Triclinic CoFe2VO6 from first principles

The starting structure is that of MnVO3 (P21/m), with the V on one of its sites replaced by Co, and Mn replaced by Fe.

Method
VASP relaxed the atoms and the lattice in PBE+U, with PBE PAW potentials (O, V_pv, Fe_pv, Co), a 520 eV cutoff, Gaussian smearing of 0.05 eV, U = 3.25 eV on V d, U = 5.3 eV on Fe d, U = 3.32 eV on Co d and 5×3×5 k-points along the computed cell's own vectors. r2SCAN was run once at that geometry, with no U, from the same starting spins. The spins are collinear and spin–orbit coupling is left out, so no moment has an orbital part. An atom's moment is the part within a sphere round it, so the atoms' moments needn't add up to the cell's. In a test, such moments on V to Ni lay typically 0.2 to 0.4 μB from measured ordered moments. In a test, a search of spin orders like the one below ended with antiparallel spins for three in four known antiferromagnets, and with parallel ones for seven in eight ferromagnets.

Computing times, on virtual CPUs of a shared server
Method | k-points | Work | Runs | Total CPU time
PBE+U (VASP) | 5×3×5 | 1 cell of 20 atoms, relaxed | 40 | 66 h
r2SCAN (VASP) | 5×3×5 | 1 cell of 20 atoms, fixed geometry | 1 | 3 h
A total includes any relaxation, mostly from another method's geometry, and further runs for band edges, spin states, other properties or references, whose cells and meshes can differ.

A machine-learned potential finds that the relaxed structure, once disturbed, distorts and gains about 30 meV per atom or more. The PBE+U formation energy is against the pure elements, each relaxed by the same method but with no U on V, Fe or Co. It includes the fitted corrections of Wang et al. (2021) that the Materials Project uses: −0.687 eV for each O, −1.700 eV for each V, −2.256 eV for each Fe and −1.638 eV for each Co. In a test on known compounds, such values lay typically 0.05 eV per atom from measured enthalpies, and over 0.18 in one case of ten. It doesn't show whether the crystal is stable against other compounds.

Results
Property | Method and value
Net spin moment of the 20-atom cell | PBE+U gives 0.00 μB, r2SCAN gives 0.00 μB
Formation energy | PBE+U gives −1.748 eV/atom
Volume | PBE+U gives 10.19 Å³ per atom

In PBE+U the state given has antiparallel spins that cancel, and a gap at the computed k-points. Its spins started with sizes of 3 μB on V, 5 μB on Fe and 4 μB on Co. The crystal was first relaxed from a start with parallel spins, and two other patterns of signs were then tried at that geometry. The lower lay 57 meV per atom of Co, Fe or V below the first state, so it was relaxed in its turn and is the one given. The first had parallel spins, with a net moment of 28.00 μB for this cell. An order that wasn't tried may lie lower. The same was done from low starting moments on Co, which ended 39 meV per atom higher, with up to 0.1 μB on Co. The relaxation kept the symmetry of the atoms and their starting spins. Any distortions of under 0.02 Å were then averaged out. The crystal started in the space group P21/m and ended in P-1. That change may belong to this one state at 0 K, and need not be seen in a sample.

Structure
The crystal is triclinic, P-1 (No. 2), with a = 5.145 Å, b = 5.229 Å, c = 7.599 Å, α = 89.1°, β = 88.9°, γ = 85.8°. These and the sites are of the conventional cell, and the computed one has 20 atoms.

Element | Site | Position | Spin moment in PBE+U (μB) | Spin moment in r2SCAN (μB)
O | 2i | 0.8581, 0.0868, 0.2474 | 0.03 | 0.05
O | 2i | 0.6469, 0.5924, 0.2595 | −0.03 | −0.04
O | 2i | 0.3206, 0.1668, 0.0445 | 0.14 | 0.18
O | 2i | 0.1476, 0.6822, 0.4415 | −0.16 | −0.20
O | 2i | 0.3041, 0.1752, 0.3925 | 0.02 | 0.02
O | 2i | 0.1594, 0.6875, 0.0880 | 0.00 | 0.00
V | 1b | 0, 0, 1/2 | 0.94 | 0.92
V | 1a | 0, 0, 0 | −0.94 | −0.88
Fe | 2i | 0.4900, 0.0498, 0.7778 | 4.22 | 3.98
Fe | 2i | 0.0118, 0.4466, 0.2681 | −4.24 | −4.00
Co | 1e | 1/2, 1/2, 0 | 2.69 | 2.62
Co | 1h | 1/2, 1/2, 1/2 | −2.69 | −2.66